Relaxed structures: TiAl2

Films of TiAl2 with (001) faces were cut to different thicknesses. Each has the bulk's composition, and bare surfaces. The in-plane lattice was held at the bulk's, and all atoms relaxed.

The (001) surface of TiAl2 (I41/amd), 6.1 Å film, relaxed in PBE (VASP):
6
Lattice="3.9664 0 0 0 3.9664 0 0 0 17.2033" pbc="T T F"
Al 0 1.983 6.488
Ti 1.983 0 6.757
Al 0 0 8.602
Al 1.983 1.983 8.602
Ti 1.983 0 10.446
Al 0 1.983 10.716

The (001) surface of TiAl2 (I41/amd), 12.2 Å film, relaxed in PBE (VASP):
12
Lattice="3.9664 0 0 0 3.9664 0 0 0 23.2789" pbc="T T F"
Al 0 1.983 6.468
Ti 1.983 0 6.754
Al 0 0 8.58
Al 1.983 1.983 8.578
Ti 1.983 0 10.499
Al 0 1.983 10.694
Al 0 0 12.585
Ti 1.983 1.983 12.78
Al 1.983 0 14.701
Al 0 1.983 14.699
Ti 1.983 1.983 16.525
Al 0 0 16.811

The (001) surface of TiAl2 (I41/amd), 18.2 Å film, relaxed in PBE (VASP):
18
Lattice="3.9664 0 0 0 3.9664 0 0 0 29.3546" pbc="T T F"
Al 0 1.983 6.467
Ti 1.983 0 6.75
Al 0 0 8.578
Al 1.983 1.983 8.575
Ti 1.983 0 10.497
Al 0 1.983 10.69
Al 0 0 12.573
Ti 1.983 1.983 12.781
Al 1.983 0 14.679
Al 0 1.983 14.676
Ti 1.983 1.983 16.573
Al 0 0 16.782
Al 1.983 0 18.665
Ti 0 1.983 18.857
Al 0 0 20.777
Al 1.983 1.983 20.779
Ti 0 1.983 22.605
Al 1.983 0 22.888
